Relaxed structures: Mn2PCl

In Mn2PCl, every Mn atom was replaced by Co, Ni or Cd. Each began in the structure of Mn2PCl, and the atoms and the lattice relaxed within its symmetry.

Mn2PCl (P3m1), spin-polarized, not the ground state, relaxed in PBEsol (VASP):
{"group": "P3m1", "cell": {"a": 3.159, "c": 7.471}, "sites": [["Cl", "1b", "1/3", "2/3", 0.8291], ["Mn", "1a", 0, 0, 0.0487], ["Mn", "1b", "1/3", "2/3", 0.5217], ["P", "1a", 0, 0, 0.3545]]}

Ni2PCl (P3m1), held on the lattice of Mn2PCl, spin-polarized, relaxed in PBEsol (VASP):
{"group": "P3m1", "cell": {"a": 3.159, "c": 7.471}, "sites": [["Cl", "1b", "1/3", "2/3", 0.8454], ["Ni", "1a", 0, 0, 0.0553], ["Ni", "1b", "1/3", "2/3", 0.5091], ["P", "1a", 0, 0, 0.3441]]}
